Relaxed structures: SnO

Sheets with different numbers of (010) layers were taken from layered SnO, stacked as in the bulk. Each sheet stands free in vacuum, and its atoms and in-plane lattice relaxed.

A sheet of SnO (Pmn21), 1 layer, relaxed in r2SCAN+D3(BJ) (VASP):
4
Lattice="3.3325 0 0 0 4.0108 0 0 0 15.6976" pbc="T T F"
Sn 0 2.072 6.527
O 1.666 0.936 7.239
O 0 2.941 8.458
Sn 1.666 0.067 9.171

A sheet of SnO (Pmn21), 2 layers, relaxed in r2SCAN+D3(BJ) (VASP):
8
Lattice="3.3214 0 0 0 4.0085 0 0 0 21.4189" pbc="T T F"
Sn 0 2.074 6.477
O 1.661 0.933 7.188
O 0 2.938 8.413
Sn 1.661 0.067 9.125
Sn 0 2.071 12.293
O 1.661 0.934 13.006
O 0 2.937 14.231
Sn 1.661 0.07 14.941

A sheet of SnO (Pmn21), 3 layers, relaxed in r2SCAN+D3(BJ) (VASP):
12
Lattice="3.317 0 0 0 4.0133 0 0 0 27.1402" pbc="T T F"
Sn 0 2.078 6.441
O 1.658 0.934 7.152
O 0 2.942 8.376
Sn 1.658 0.068 9.089
Sn 0 2.074 12.246
O 1.658 0.935 12.957
O 0 2.941 14.184
Sn 1.658 0.067 14.894
Sn 0 2.074 18.051
O 1.658 0.935 18.764
O 0 2.941 19.989
Sn 1.658 0.071 20.699
